Crystal record: Hf2Ti4AuSb (Pm)

This crystal was derived from Ti6PdSb (Pm-3) by replacing 33.3% of the Ti by Hf in an ordered pattern, then replacing Pd by Au.

We optimised the atoms and lattice with plane-wave r2SCAN in our DFT code, keeping the symmetry. For comparison we relaxed it with the hybrid HSE06 (our DFT code), PBEsol (our DFT code) and the machine-learned potential PET-OMat-S.

Computing times, on virtual CPUs of a shared AMD EPYC server
Method | k-points | One run
r2SCAN (our DFT code) | 7×7×7 | 3.4 min on 1 CPU
r2SCAN (VASP) | 7×7×7 | not given
PBEsol (our DFT code) | 7×7×7 | 2.1 min on 1 CPU
r2SCAN (our DFT code, second run) | 7×7×7 | 2.1 min on 1 CPU
HSE06 (our DFT code) | 6×6×6 | 1.7 min on 8 CPUs
PET-OMat-S | n/a | under 1 s on 1 CPU
One run is the wall time to compute the 8-atom cell from scratch, at fixed geometry with those k-points, plus any analysis of its bands, orbitals and charges, which differs between methods.

HSE06 tends to make a metal's bands too wide and its moments too large, so a GGA is often nearer to measurement. The density of states is a broadened average over interpolated bands, and can be 20% or more from the value at the Fermi level itself.

The crystal is monoclinic (Pm). Its primitive cell in POSCAR format:
Hf2Ti4AuSb
1.0
5.2675 0.0046 0
0.0046 5.2925 0
0 0 5.2498
Hf Ti Au Sb
2 4 1 1
Direct
0.2364 0.0007 0.5
0.5053 0.2396 0
0.7489 0.9994 0.5
0.5059 0.7499 0
0.0003 0.5048 0.2439
0.0003 0.5048 0.7561
0.9978 0.996 0
0.5052 0.5048 0.5

Formation energy (eV/atom): r2SCAN gives −0.367, HSE06 gives −0.322, PBEsol gives −0.383, PET-OMat-S gives −0.336
Volume per atom (Å³): r2SCAN gives 18.29, HSE06 gives 18.28, PBEsol gives 17.81, PET-OMat-S gives 18.56
Bulk modulus (GPa): PET-OMat-S gives 120
Density of states at E_F (states/eV per atom): r2SCAN gives 0.72, HSE06 gives 0.62, PBEsol gives 0.74

It has no band gap in r2SCAN, and the states at the Fermi level are mainly Ti d. It has none in HSE06 either.

At 0 K, PET-OMat-S finds no imaginary vibration in a supercell of 64 atoms.